Relaxed structures: HfTi2Ni2Si3

In HfTi2Ni2Si3, one Ni atom in 8 (5-fold site) was replaced by Mn or Cu. All runs used one cell of 32 atoms, in which the atoms and the lattice relaxed.

HfTi2Ni2Si3 (Pm), relaxed in HSE06:
{"group": "Pm", "cell": {"a": 4.723, "b": 3.69, "c": 6.761, "beta": 99.41}, "sites": [["Hf", "1a", 0.2866, 0, 0.0011], ["Ni", "1a", 0.8151, 0, 0.2199], ["Ni", "1b", 0.1401, 0.5, 0.7361], ["Si", "1a", 0.1344, 0, 0.5504], ["Si", "1b", 0.8139, 0.5, 0.4375], ["Si", "1b", 0.8363, 0.5, 0.0061], ["Ti", "1a", 0.6689, 0, 0.7048], ["Ti", "1b", 0.3046, 0.5, 0.3442]]}

HfTi2Ni2Si3 (Pm), relaxed in HISS:
{"group": "Pm", "cell": {"a": 4.714, "b": 3.696, "c": 6.71, "beta": 99.74}, "sites": [["Hf", "1a", 0.2863, 0, 0.0004], ["Ni", "1a", 0.8174, 0, 0.2185], ["Ni", "1b", 0.1401, 0.5, 0.7366], ["Si", "1a", 0.1301, 0, 0.5516], ["Si", "1b", 0.8139, 0.5, 0.4329], ["Si", "1b", 0.8372, 0.5, 0.0074], ["Ti", "1a", 0.6705, 0, 0.7048], ["Ti", "1b", 0.3045, 0.5, 0.3478]]}

Mn substituting for Ni (5-fold site) in HfTi2Ni2Si3 (Pm), 1 in 8, relaxed in r2SCAN:
32
Lattice="-4.2315 0 6.2095 5.0968 0 6.8644 4.6642 7.5574 0.3275" pbc="T T T"
Ni 0.81 1.901 1.743
Ti 3.272 3.799 2.208
Si 0.891 0 3.02
Si 0.91 3.781 3.033
Si -0.56 1.884 3.588
Si 4.104 5.673 3.916
Ti 1.789 1.877 4.478
Ti 1.788 5.7 4.486
Ti 6.453 5.68 4.806
Mn -0.577 0 4.949
Ni -0.528 3.801 4.985
Ni 4.136 3.756 5.312
Hf -2.934 0 6.31
Si -0.54 1.892 6.358
Si -0.499 5.676 6.399
Hf 1.628 0 6.602
Hf 1.699 3.755 6.631
Si 4.165 1.882 6.727
Si 4.124 5.665 6.685
Hf 6.363 3.803 6.959
Ni 1.234 1.893 8.286
Ni 1.242 5.656 8.28
Ti -0.963 0 8.387
Ni 5.898 5.665 8.613
Ti 3.687 0 8.73
Ti 3.705 3.759 8.745
Si 1.32 0 9.542
Si 1.343 3.776 9.57
Si -0.127 1.881 10.112
Si 4.537 5.676 10.44
Ti 2.22 1.858 11.023
Ni -0.106 0 11.536

Mn substituting for Ni (5-fold site) in HfTi2Ni2Si3 (Pm), 1 in 8, relaxed in PBEsol:
32
Lattice="-4.233 0 6.1855 5.0123 0 6.779 4.6227 7.5489 0.2968" pbc="T T T"
Ni 0.806 1.894 1.714
Ti 3.237 3.789 2.154
Si 0.895 0 3.015
Si 0.91 3.773 3.018
Si -0.578 1.876 3.545
Si 4.045 5.673 3.841
Ti 1.759 1.88 4.465
Ti 1.753 5.689 4.472
Ti 6.382 5.669 4.762
Mn -0.595 0 4.922
Ni -0.558 3.793 4.941
Ni 4.065 3.756 5.237
Hf -2.965 0 6.27
Si -0.617 1.889 6.325
Si -0.601 5.671 6.345
Hf 1.577 0 6.538
Si 4.022 1.878 6.642
Hf 1.64 3.754 6.564
Si 4.006 5.66 6.622
Hf 6.262 3.795 6.86
Ni 1.2 1.893 8.211
Ni 1.196 5.655 8.197
Ti -1 0 8.311
Ni 5.823 5.656 8.508
Ti 3.613 0 8.623
Ti 3.627 3.76 8.636
Si 1.282 0 9.476
Si 1.3 3.776 9.501
Si -0.187 1.883 10.007
Si 4.435 5.666 10.304
Ti 2.143 1.86 10.954
Ni -0.181 0 11.421

Mn substituting for Ni (5-fold site) in HfTi2Ni2Si3 (Pm), 1 in 8, relaxed in HSE06:
32
Lattice="-4.164 0 6.2023 5.1598 0 6.9549 4.6619 7.5387 0.3763" pbc="T T T"
Ni 0.895 1.902 1.775
Ti 3.301 3.797 2.254
Si 0.892 0 3.021
Si 0.915 3.782 3.041
Si -0.514 1.887 3.639
Si 4.148 5.652 4.015
Ti 1.828 1.875 4.447
Ti 1.824 5.687 4.471
Ti 6.49 5.664 4.823
Mn -0.553 0 4.975
Ni -0.492 3.806 5.032
Ni 4.169 3.733 5.409
Hf -2.851 0 6.309
Si -0.515 1.889 6.387
Si -0.422 5.66 6.49
Hf 1.632 0 6.615
Hf 1.744 3.732 6.682
Si 4.147 5.65 6.763
Si 4.24 1.879 6.866
Hf 6.406 3.807 7.059
Ni 1.374 1.878 8.347
Ti -0.866 0 8.429
Ni 1.393 5.637 8.353
Ni 6.036 5.661 8.724
Ti 3.771 0 8.826
Ti 3.799 3.741 8.832
Si 1.398 0 9.6
Si 1.413 3.756 9.619
Si -0.017 1.863 10.192
Si 4.645 5.676 10.568
Ti 2.322 1.852 11.05
Ni -0.001 0 11.666

Mn substituting for Ni (5-fold site) in HfTi2Ni2Si3 (Pm), 1 in 8, relaxed in HISS:
32
Lattice="-4.1429 0 6.1533 5.1621 0 6.9195 4.6525 7.5362 0.3831" pbc="T T T"
Ni 0.908 1.912 1.754
Ti 3.3 3.798 2.24
Si 0.859 0 2.969
Si 0.895 3.783 3.014
Si -0.501 1.884 3.622
Si 4.151 5.652 4.006
Ti 1.829 1.862 4.388
Ti 1.833 5.674 4.424
Ti 6.482 5.674 4.772
Mn -0.547 0 4.947
Ni -0.469 3.799 5.01
Ni 4.184 3.737 5.393
Hf -2.818 0 6.263
Si -0.5 1.885 6.345
Si -0.388 5.655 6.445
Hf 1.626 0 6.574
Hf 1.761 3.714 6.645
Si 4.152 5.651 6.729
Si 4.265 1.881 6.828
Hf 6.414 3.822 7.028
Ni 1.371 1.872 8.304
Ni 1.418 5.625 8.291
Ti -0.851 0 8.401
Ni 6.023 5.664 8.687
Ti 3.776 0 8.766
Ti 3.81 3.738 8.777
Si 1.405 0 9.545
Si 1.405 3.753 9.55
Si 0.007 1.863 10.164
Si 4.66 5.674 10.547
Ti 2.343 1.862 10.961
Ni 0.029 0 11.608

Cu substituting for Ni (5-fold site) in HfTi2Ni2Si3 (Pm), 1 in 8, relaxed in r2SCAN:
32
Lattice="-4.2795 0 6.7724 4.8722 0 7.2952 4.5758 7.2244 0.2614" pbc="T T T"
Ni 0.708 1.847 1.873
Ti 3.136 3.608 2.295
Si 0.839 0 3.177
Si 0.856 3.609 3.31
Si -0.64 1.804 3.719
Si 3.936 5.421 3.98
Ti 1.647 1.745 4.885
Ti 1.693 5.417 4.895
Ti 6.223 5.48 5.146
Cu -0.64 0 5.302
Ni -0.581 3.586 5.264
Ni 3.995 3.639 5.525
Si -0.626 5.392 6.821
Hf -2.999 0 6.912
Si -0.666 1.826 6.923
Si 3.95 1.833 7.083
Hf 1.583 3.571 7.14
Hf 1.57 0 7.176
Si 3.91 5.398 7.184
Hf 6.159 3.653 7.402
Ni 1.004 5.377 8.907
Ni 0.97 1.817 8.978
Ti -1.118 0 9.067
Ti 3.433 0 9.249
Ni 5.546 5.407 9.24
Ti 3.433 3.616 9.329
Si 1.165 0 10.323
Si 1.152 3.615 10.343
Si -0.348 1.799 10.853
Si 4.228 5.425 11.115
Ti 1.989 1.808 11.929
Ni -0.271 0 12.351

Cu substituting for Ni (5-fold site) in HfTi2Ni2Si3 (Pm), 1 in 8, relaxed in PBEsol:
32
Lattice="-4.2718 0 6.7772 4.7758 0 7.245 4.5238 7.1952 0.2339" pbc="T T T"
Ni 0.7 1.838 1.862
Ti 3.091 3.595 2.258
Si 0.839 0 3.186
Si 0.853 3.589 3.318
Si -0.663 1.794 3.698
Si 3.861 5.401 3.931
Ti 1.608 1.734 4.904
Ti 1.65 5.396 4.906
Ti 6.132 5.461 5.138
Ni -0.613 3.575 5.232
Cu -0.67 0 5.275
Ni 3.911 3.62 5.466
Si -0.695 5.376 6.804
Hf -3.01 0 6.902
Si -0.727 1.821 6.899
Si 3.829 1.82 7.038
Hf 1.514 0 7.143
Hf 1.517 3.561 7.104
Si 3.797 5.375 7.133
Hf 6.04 3.634 7.338
Ni 0.935 1.813 8.947
Ni 0.953 5.357 8.873
Ti -1.153 0 9.031
Ti 3.338 0 9.203
Ni 5.459 5.382 9.181
Ti 3.343 3.6 9.269
Si 1.111 0 10.307
Si 1.105 3.606 10.329
Si -0.418 1.796 10.793
Si 4.106 5.399 11.027
Ti 1.902 1.799 11.917
Ni -0.341 0 12.283

Cu substituting for Ni (5-fold site) in HfTi2Ni2Si3 (Pm), 1 in 8, relaxed in HSE06:
32
Lattice="-4.2211 0 6.6456 5.0667 0 7.3236 4.6439 7.2235 0.339" pbc="T T T"
Ni 0.781 1.897 1.884
Ti 3.215 3.595 2.337
Si 0.852 0 3.048
Si 0.889 3.627 3.325
Si -0.617 1.811 3.702
Si 4.026 5.412 4.041
Ti 1.687 1.673 4.743
Ti 1.745 5.495 4.787
Ti 6.331 5.551 5.082
Cu -0.592 0 5.301
Ni -0.519 3.597 5.307
Ni 4.125 3.626 5.646
Hf -2.897 0 6.815
Si -0.443 1.826 6.906
Si -0.366 5.374 6.865
Hf 1.714 0 7.128
Hf 1.77 3.56 7.057
Si 4.278 1.849 7.204
Si 4.201 5.398 7.245
Hf 6.414 3.663 7.396
Ti -0.969 0 8.908
Ni 1.149 1.855 8.919
Ni 1.204 5.326 8.869
Ti 3.658 0 9.16
Ti 3.638 3.628 9.321
Ni 5.793 5.368 9.258
Si 1.318 0 10.14
Si 1.312 3.597 10.309
Si -0.195 1.749 10.829
Si 4.449 5.475 11.168
Ti 2.167 1.729 11.772
Ni -0.149 0 12.427

Cu substituting for Ni (5-fold site) in HfTi2Ni2Si3 (Pm), 1 in 8, relaxed in HISS:
32
Lattice="-4.1187 0 6.3934 5.2106 0 7.2165 4.6647 7.3369 0.4115" pbc="T T T"
Ni 0.968 1.916 1.798
Ti 3.308 3.695 2.233
Si 0.772 0 2.925
Si 0.938 3.689 3.169
Si -0.559 1.902 3.569
Si 4.106 5.435 3.98
Si 4.082 1.872 4.301
Ti 1.708 1.665 4.563
Ti 1.825 5.497 4.649
Ti 6.373 5.672 4.975
Cu -0.524 0 5.084
Ni -0.379 3.6 5.239
Ni 4.286 3.737 5.651
Hf -2.778 0 6.525
Si -0.348 1.804 6.741
Si -0.133 5.454 6.666
Hf 1.801 0 6.947
Hf 1.897 3.498 6.898
Si 4.531 1.883 7.078
Si 4.317 5.533 7.153
Hf 6.562 3.839 7.31
Ni 1.514 5.421 8.603
Ni 1.221 1.815 8.739
Ti -0.878 0 8.921
Ti 3.823 0 8.937
Ti 3.854 3.642 9.038
Ni 5.886 5.522 9.151
Si 1.468 0 10.006
Si 1.484 3.648 9.974
Si 4.628 5.465 11.106
Ti 2.371 1.84 11.454
Ni 0.114 0 12.096
